Relaxed structures: MgTi2O5

In MgTi2O5, one Mg atom in 6 was replaced by V, Ge or W. All runs used one cell of 48 atoms, in which the atoms and the lattice relaxed.

V substituting for Mg in MgTi2O5 (Cmcm), 1 in 6, spin-polarized, relaxed in r2SCAN:
{"group": "Amm2", "cell": {"a": 10.013, "b": 11.211, "c": 9.717}, "sites": [["Mg", "2a", 0, 0, 0.5275], ["Mg", "4d", 0, 0.1674, 0.0298], ["Mg", "4e", 0.5, 0.1673, 0.6386], ["O", "2a", 0, 0, 0.1153], ["O", "2b", 0.5, 0, 0.5523], ["O", "4c", 0.1389, 0, 0.379], ["O", "4c", 0.1908, 0, 0.6442], ["O", "4c", 0.3172, 0, 0.0213], ["O", "4c", 0.3666, 0, 0.2845], ["O", "4d", 0, 0.1653, 0.6156], ["O", "4e", 0.5, 0.1615, 0.0582], ["O", "8f", 0.1369, 0.1649, 0.8797], ["O", "8f", 0.1867, 0.167, 0.1465], ["O", "8f", 0.316, 0.1676, 0.5189], ["O", "8f", 0.3634, 0.1674, 0.7877], ["Ti", "4c", 0.1815, 0, 0.1991], ["Ti", "4c", 0.3181, 0, 0.4678], ["Ti", "8f", 0.1834, 0.1666, 0.6991], ["Ti", "8f", 0.314, 0.1672, 0.9656], ["V", "2b", 0.5, 0, 0.1388]]}

V substituting for Mg in MgTi2O5 (Cmcm), 1 in 6, spin-polarized, relaxed in PBEsol:
{"group": "Amm2", "cell": {"a": 9.983, "b": 11.2, "c": 9.689}, "sites": [["Mg", "2a", 0, 0, 0.5282], ["Mg", "4d", 0, 0.1676, 0.0309], ["Mg", "4e", 0.5, 0.1672, 0.6378], ["O", "2a", 0, 0, 0.1169], ["O", "2b", 0.5, 0, 0.552], ["O", "4c", 0.1395, 0, 0.3785], ["O", "4c", 0.1914, 0, 0.6442], ["O", "4c", 0.3174, 0, 0.0215], ["O", "4c", 0.369, 0, 0.2833], ["O", "4d", 0, 0.1653, 0.6171], ["O", "4e", 0.5, 0.1605, 0.0588], ["O", "8f", 0.1368, 0.1648, 0.8796], ["O", "8f", 0.1873, 0.1669, 0.1466], ["O", "8f", 0.3162, 0.1676, 0.5186], ["O", "8f", 0.3637, 0.1672, 0.7881], ["Ti", "4c", 0.1825, 0, 0.1982], ["Ti", "4c", 0.3182, 0, 0.4668], ["Ti", "8f", 0.1844, 0.1663, 0.6988], ["Ti", "8f", 0.3134, 0.167, 0.966], ["V", "2b", 0.5, 0, 0.1379]]}

V substituting for Mg in MgTi2O5 (Cmcm), 1 in 6, spin-polarized, relaxed in r2SCAN+D3(BJ)-ATM:
{"group": "Amm2", "cell": {"a": 9.985, "b": 11.196, "c": 9.695}, "sites": [["Mg", "2a", 0, 0, 0.5278], ["Mg", "4d", 0, 0.1674, 0.0299], ["Mg", "4e", 0.5, 0.1672, 0.6383], ["O", "2a", 0, 0, 0.1148], ["O", "2b", 0.5, 0, 0.5528], ["O", "4c", 0.1385, 0, 0.3792], ["O", "4c", 0.1907, 0, 0.6444], ["O", "4c", 0.3172, 0, 0.0211], ["O", "4c", 0.3668, 0, 0.2845], ["O", "4d", 0, 0.1654, 0.6152], ["O", "4e", 0.5, 0.1617, 0.0585], ["O", "8f", 0.1366, 0.1649, 0.8797], ["O", "8f", 0.1867, 0.1669, 0.1468], ["O", "8f", 0.316, 0.1676, 0.5187], ["O", "8f", 0.3636, 0.1674, 0.7876], ["Ti", "4c", 0.1814, 0, 0.1991], ["Ti", "4c", 0.318, 0, 0.4679], ["Ti", "8f", 0.1834, 0.1666, 0.699], ["Ti", "8f", 0.314, 0.1672, 0.9656], ["V", "2b", 0.5, 0, 0.1387]]}

Ge substituting for Mg in MgTi2O5 (Cmcm), 1 in 6, relaxed in r2SCAN:
{"group": "Amm2", "cell": {"a": 10.083, "b": 11.191, "c": 9.784}, "sites": [["Ge", "2b", 0.5, 0, 0.1511], ["Mg", "2a", 0, 0, 0.5309], ["Mg", "4d", 0, 0.1669, 0.0275], ["Mg", "4e", 0.5, 0.164, 0.6377], ["O", "2a", 0, 0, 0.116], ["O", "2b", 0.5, 0, 0.5499], ["O", "4c", 0.1343, 0, 0.3807], ["O", "4c", 0.1856, 0, 0.6471], ["O", "4c", 0.3079, 0, 0.017], ["O", "4c", 0.358, 0, 0.2907], ["O", "4d", 0, 0.1675, 0.617], ["O", "4e", 0.5, 0.1739, 0.0411], ["O", "8f", 0.1367, 0.1693, 0.8788], ["O", "8f", 0.1871, 0.1658, 0.1471], ["O", "8f", 0.3083, 0.1661, 0.5212], ["O", "8f", 0.3616, 0.1664, 0.7852], ["Ti", "4c", 0.1793, 0, 0.2023], ["Ti", "4c", 0.3118, 0, 0.4724], ["Ti", "8f", 0.1817, 0.1683, 0.7003], ["Ti", "8f", 0.3162, 0.167, 0.9636]]}

Ge substituting for Mg in MgTi2O5 (Cmcm), 1 in 6, relaxed in PBEsol:
{"group": "Amm2", "cell": {"a": 10.062, "b": 11.171, "c": 9.769}, "sites": [["Ge", "2b", 0.5, 0, 0.1443], ["Mg", "2a", 0, 0, 0.5323], ["Mg", "4d", 0, 0.1666, 0.029], ["Mg", "4e", 0.5, 0.1643, 0.6369], ["O", "2a", 0, 0, 0.1176], ["O", "2b", 0.5, 0, 0.5486], ["O", "4c", 0.134, 0, 0.3812], ["O", "4c", 0.1865, 0, 0.6472], ["O", "4c", 0.3099, 0, 0.018], ["O", "4c", 0.3575, 0, 0.2903], ["O", "4d", 0, 0.1675, 0.6187], ["O", "4e", 0.5, 0.1725, 0.0409], ["O", "8f", 0.1366, 0.1689, 0.8788], ["O", "8f", 0.1877, 0.1658, 0.147], ["O", "8f", 0.3084, 0.1663, 0.521], ["O", "8f", 0.3617, 0.1664, 0.7854], ["Ti", "4c", 0.1804, 0, 0.2029], ["Ti", "4c", 0.3118, 0, 0.4713], ["Ti", "8f", 0.1825, 0.1681, 0.7002], ["Ti", "8f", 0.3151, 0.1673, 0.9637]]}

Ge substituting for Mg in MgTi2O5 (Cmcm), 1 in 6, relaxed in r2SCAN+D3(BJ)-ATM:
{"group": "Amm2", "cell": {"a": 10.053, "b": 11.175, "c": 9.761}, "sites": [["Ge", "2b", 0.5, 0, 0.1505], ["Mg", "2a", 0, 0, 0.5311], ["Mg", "4d", 0, 0.1669, 0.0278], ["Mg", "4e", 0.5, 0.1641, 0.6375], ["O", "2a", 0, 0, 0.1156], ["O", "2b", 0.5, 0, 0.5502], ["O", "4c", 0.1341, 0, 0.3808], ["O", "4c", 0.1856, 0, 0.6474], ["O", "4c", 0.3081, 0, 0.0171], ["O", "4c", 0.3583, 0, 0.2905], ["O", "4d", 0, 0.1675, 0.6166], ["O", "4e", 0.5, 0.1737, 0.0417], ["O", "8f", 0.1364, 0.1693, 0.8789], ["O", "8f", 0.1871, 0.1658, 0.1472], ["O", "8f", 0.3084, 0.1661, 0.521], ["O", "8f", 0.3619, 0.1663, 0.7851], ["Ti", "4c", 0.1794, 0, 0.2022], ["Ti", "4c", 0.3118, 0, 0.4724], ["Ti", "8f", 0.1817, 0.1682, 0.7003], ["Ti", "8f", 0.3161, 0.167, 0.9637]]}

W substituting for Mg in MgTi2O5 (Cmcm), 1 in 6, spin-polarized, relaxed in r2SCAN:
{"group": "Amm2", "cell": {"a": 10.062, "b": 11.254, "c": 9.748}, "sites": [["Mg", "2a", 0, 0, 0.5272], ["Mg", "4d", 0, 0.168, 0.0292], ["Mg", "4e", 0.5, 0.1662, 0.6402], ["O", "2a", 0, 0, 0.1127], ["O", "2b", 0.5, 0, 0.556], ["O", "4c", 0.1386, 0, 0.3788], ["O", "4c", 0.1909, 0, 0.644], ["O", "4c", 0.3187, 0, 0.021], ["O", "4c", 0.3667, 0, 0.2847], ["O", "4d", 0, 0.1649, 0.6137], ["O", "4e", 0.5, 0.161, 0.0619], ["O", "8f", 0.1358, 0.1651, 0.8784], ["O", "8f", 0.1844, 0.1664, 0.1462], ["O", "8f", 0.3164, 0.169, 0.5198], ["O", "8f", 0.3622, 0.1689, 0.7875], ["Ti", "4c", 0.1777, 0, 0.1997], ["Ti", "4c", 0.3165, 0, 0.4727], ["Ti", "8f", 0.1835, 0.1672, 0.6972], ["Ti", "8f", 0.3086, 0.1689, 0.9638], ["W", "2b", 0.5, 0, 0.1405]]}

W substituting for Mg in MgTi2O5 (Cmcm), 1 in 6, spin-polarized, relaxed in PBEsol:
{"group": "Amm2", "cell": {"a": 10.041, "b": 11.244, "c": 9.719}, "sites": [["Mg", "2a", 0, 0, 0.5279], ["Mg", "4d", 0, 0.1682, 0.0304], ["Mg", "4e", 0.5, 0.1661, 0.6396], ["O", "2a", 0, 0, 0.1149], ["O", "2b", 0.5, 0, 0.5559], ["O", "4c", 0.1392, 0, 0.3784], ["O", "4c", 0.1915, 0, 0.6439], ["O", "4c", 0.3198, 0, 0.0217], ["O", "4c", 0.3699, 0, 0.2843], ["O", "4d", 0, 0.165, 0.6155], ["O", "4e", 0.5, 0.1604, 0.0616], ["O", "8f", 0.1357, 0.1646, 0.8783], ["O", "8f", 0.1853, 0.1662, 0.1463], ["O", "8f", 0.3161, 0.169, 0.5195], ["O", "8f", 0.3625, 0.1688, 0.7879], ["Ti", "4c", 0.1782, 0, 0.1989], ["Ti", "4c", 0.3168, 0, 0.4721], ["Ti", "8f", 0.1843, 0.1669, 0.6965], ["Ti", "8f", 0.3075, 0.1689, 0.9638], ["W", "2b", 0.5, 0, 0.1392]]}

W substituting for Mg in MgTi2O5 (Cmcm), 1 in 6, spin-polarized, relaxed in r2SCAN+D3(BJ)-ATM:
{"group": "Amm2", "cell": {"a": 10.034, "b": 11.239, "c": 9.726}, "sites": [["Mg", "2a", 0, 0, 0.5275], ["Mg", "4d", 0, 0.1679, 0.0294], ["Mg", "4e", 0.5, 0.1662, 0.6399], ["O", "2a", 0, 0, 0.1121], ["O", "2b", 0.5, 0, 0.5565], ["O", "4c", 0.1382, 0, 0.3791], ["O", "4c", 0.1907, 0, 0.6443], ["O", "4c", 0.3185, 0, 0.0207], ["O", "4c", 0.3667, 0, 0.2848], ["O", "4d", 0, 0.165, 0.6133], ["O", "4e", 0.5, 0.1612, 0.0619], ["O", "8f", 0.1355, 0.1651, 0.8784], ["O", "8f", 0.1844, 0.1664, 0.1464], ["O", "8f", 0.3164, 0.169, 0.5197], ["O", "8f", 0.3625, 0.169, 0.7874], ["Ti", "4c", 0.1776, 0, 0.1997], ["Ti", "4c", 0.3163, 0, 0.4729], ["Ti", "8f", 0.1835, 0.1672, 0.6972], ["Ti", "8f", 0.3087, 0.1689, 0.9638], ["W", "2b", 0.5, 0, 0.1403]]}
